Hexagonal Y3LiNiCuAl3 from first principles

Y3LiNiCuAl3 was derived from Y3PdNiCuAl3 (P-6) by replacing Pd by Li.

r2SCAN: meta-GGA DFT (our DFT code), gave the structure
HSE06: hybrid DFT (our DFT code), at the r2SCAN geometry
PBEsol: plane-wave DFT (our DFT code), relaxed for itself

Computing times, on virtual CPUs of a shared AMD EPYC server
Method | k-points | One run
r2SCAN (our DFT code) | 5×5×8 | 53 s on 1 CPU
PBEsol (our DFT code) | 5×5×8 | 34 s on 1 CPU
MS0 (VASP) | 5×5×8 | not given
MS2 (GPAW) | 5×5×8 | not given
HSE06 (our DFT code) | 5×5×8 | 75 s on 4 CPUs
One run is the wall time to compute the 9-atom cell from scratch, at fixed geometry with those k-points, plus any analysis of its bands, orbitals and charges, which differs between methods.

The properties listed below are for a state with no moment on Ni. The resistivity is only the part that phonons cause in a perfect, ordered crystal, by the Boltzmann equation with harmonic phonons and no thermal expansion. In tests, half of 74 compounds measured 1.1 to 2 times r2SCAN's value, or 1.2 to 2.1 times PBEsol's, in part from their defects. A quarter measured more, carbides often several times as much, and a few about a third less than was computed. The mean over directions is the inverse of the mean conductivity, and is near a polycrystal's value. HSE06 tends to make a metal's bands too wide and its moments too large, so a GGA is often nearer to measurement. The density of states is a broadened average over interpolated bands, and can be 20% or more from the value at the Fermi level itself.

data_Y3LiNiCuAl3
_symmetry_space_group_name_H-M 'P-6'
_symmetry_Int_Tables_number 174
_cell_length_a 7.033
_cell_length_b 7.033
_cell_length_c 4.099
_cell_angle_alpha 90
_cell_angle_beta 90
_cell_angle_gamma 120
loop_
_atom_site_label
_atom_site_fract_x
_atom_site_fract_y
_atom_site_fract_z
Al1 0.226 0.2209 0.5
Ni1 0 0 0
Cu1 0.6667 0.3333 0.5
Y1 0.4096 0.0095 0
Li1 0.3333 0.6667 0.5

At 0 K, r2SCAN finds no imaginary vibration in a supercell of 108 atoms.

Property | r2SCAN | HSE06 | PBEsol
Formation energy (eV/atom) | −0.435 | n/a | −0.412
Volume per atom (Å³) | 19.51 | n/a | 18.95
Resistivity from phonons at 300 K (mean over directions), in μΩ cm | 48.3 | n/a | 54.9
Bulk modulus (GPa) | n/a | n/a | 74
Density of states at E_F (states/eV per atom) | 0.77 | 0.61 | 0.87

It has no band gap in r2SCAN. It has none in HSE06 either.